Relaxed structures: KTaO3

One point defect at a time was put into KTaO3: O interstitial; H interstitial. The perfect cell has 40 atoms. Its lattice was held, and the atoms relaxed.

A neutral O interstitial in KTaO3 (Pm-3m), 40-atom cell, relaxed in r2SCAN (VASP):
41
Lattice="7.9919 0 0 0 7.9919 0 0 0 7.9919" pbc="T T T"
O 2.005 5.994 0.007
O 5.987 5.994 0.007
O 0 1.998 1.27
O 1.962 0.013 1.998
O 6.029 0.013 1.998
Ta 2.033 1.998 1.998
O 3.996 1.998 1.999
Ta 5.959 1.998 1.998
O 1.962 3.983 1.998
O 6.029 3.983 1.998
O 0 5.994 1.998
Ta 1.994 5.994 1.998
O 3.996 5.994 1.998
Ta 5.998 5.994 1.998
O 0 1.998 2.725
O 2.146 1.998 4.02
O 5.846 1.998 4.02
K 3.996 3.999 4.01
O 2.005 5.994 3.989
O 5.987 5.994 3.989
K 3.996 7.989 4.01
K 0 4.089 4.082
K 0 7.899 4.082
O 0 1.998 5.995
Ta 2.021 1.998 5.994
O 3.996 1.998 5.993
Ta 5.971 1.998 5.994
O 1.998 4.01 5.994
O 5.994 4.01 5.994
O 0 5.994 5.994
Ta 2.01 5.994 5.994
O 3.996 5.994 5.994
Ta 5.982 5.994 5.994
O 1.998 7.978 5.994
O 5.994 7.978 5.994
K 0 4.089 7.906
K 0 7.898 7.906
O 2.148 1.998 7.968
O 5.844 1.998 7.968
K 3.996 3.999 7.978
K 3.996 7.988 7.978

A neutral O interstitial in KTaO3 (Pm-3m), 40-atom cell, relaxed in LDA (SIESTA):
41
Lattice="7.8965 0 0 0 7.8965 0 0 0 7.8965" pbc="T T T"
O 1.98 5.922 0.006
O 5.916 5.922 0.006
O 0 1.974 1.253
O 1.932 0.012 1.974
O 5.965 0.012 1.974
Ta 2.005 1.974 1.973
O 3.948 1.974 1.975
Ta 5.891 1.974 1.973
O 1.932 3.936 1.974
O 5.965 3.936 1.974
O 0 5.922 1.974
Ta 1.971 5.922 1.974
O 3.948 5.922 1.974
Ta 5.926 5.922 1.974
O 0 1.974 2.694
O 1.98 5.922 3.943
O 5.916 5.922 3.943
K 3.948 0 3.963
O 2.123 1.974 3.97
O 5.774 1.974 3.97
K 3.948 3.949 3.963
K 0 4.042 4.031
K 0 7.802 4.031
O 0 1.974 5.923
Ta 1.995 1.974 5.922
O 3.948 1.974 5.922
Ta 5.902 1.974 5.922
O 1.971 3.961 5.923
O 5.925 3.961 5.923
O 0 5.922 5.922
Ta 1.985 5.922 5.922
O 3.948 5.922 5.922
Ta 5.912 5.922 5.922
O 1.971 7.884 5.923
O 5.925 7.884 5.923
K 0 4.043 7.814
K 0 7.802 7.814
K 3.948 -0.001 7.882
O 2.124 1.974 7.876
O 5.772 1.974 7.876
K 3.948 3.949 7.882

A neutral H interstitial in KTaO3 (Pm-3m), 40-atom cell, relaxed in r2SCAN (VASP):
41
Lattice="7.9919 0 0 0 7.9919 0 0 0 7.9919" pbc="T T T"
O 2.009 2.032 0.013
O 5.983 2.032 0.013
O 1.997 6.022 0.004
O 5.995 6.022 0.004
O 1.979 0.052 1.998
O 6.013 0.052 1.998
H 0 0.899 1.998
O 0 1.869 1.998
Ta 2.09 2.068 1.998
O 3.996 2.054 1.998
Ta 5.901 2.068 1.998
O 1.943 4.008 1.998
O 6.049 4.008 1.998
O 3.996 6.016 1.998
O 0 6.061 1.998
Ta 1.991 6.055 1.998
Ta 6.001 6.055 1.998
K 3.996 0.009 4.024
O 2.009 2.032 3.983
O 5.983 2.032 3.983
K 0 4.03 4.015
K 3.996 4.061 4.026
O 1.997 6.022 3.992
O 5.995 6.022 3.992
K 0 7.969 4.131
O 1.999 0.027 5.994
O 5.993 0.027 5.994
O 0 2.023 5.994
Ta 2.002 2.025 5.994
O 3.996 2.024 5.994
Ta 5.989 2.025 5.994
O 2.001 4.021 5.994
O 5.991 4.021 5.994
O 0 6.009 5.994
Ta 2.003 6.01 5.994
O 3.996 6.016 5.994
Ta 5.989 6.01 5.994
K 0 7.969 7.857
K 3.996 0.009 7.964
K 0 4.03 7.973
K 3.996 4.061 7.962

A neutral H interstitial in KTaO3 (Pm-3m), 40-atom cell, relaxed in LDA (SIESTA):
41
Lattice="7.8965 0 0 0 7.8965 0 0 0 7.8965" pbc="T T T"
O 1.982 2.01 0.012
O 5.914 2.01 0.012
O 1.974 5.951 0.004
O 5.923 5.951 0.004
O 1.942 0.056 1.974
O 5.955 0.056 1.974
H 0 0.856 1.974
O 0 1.851 1.974
Ta 2.056 2.042 1.974
O 3.948 2.026 1.974
Ta 5.841 2.042 1.974
O 1.913 3.967 1.974
O 5.984 3.967 1.974
O 3.948 5.948 1.974
O 0 5.989 1.974
Ta 1.967 5.98 1.974
Ta 5.93 5.98 1.974
O 1.982 2.01 3.937
O 5.914 2.01 3.937
O 1.974 5.951 3.945
O 5.923 5.951 3.945
K 3.948 0.011 3.974
K 0 3.985 3.972
K 3.948 4.009 3.976
K 0 7.874 4.083
O 1.975 0.025 5.922
O 5.921 0.025 5.922
O 0 1.998 5.922
Ta 1.978 1.999 5.922
O 3.948 1.999 5.922
Ta 5.919 1.999 5.922
O 1.977 3.972 5.922
O 5.92 3.972 5.922
O 0 5.938 5.922
Ta 1.979 5.937 5.922
O 3.948 5.945 5.922
Ta 5.917 5.937 5.922
K 0 7.874 7.762
K 3.948 0.011 7.87
K 0 3.985 7.872
K 3.948 4.009 7.869
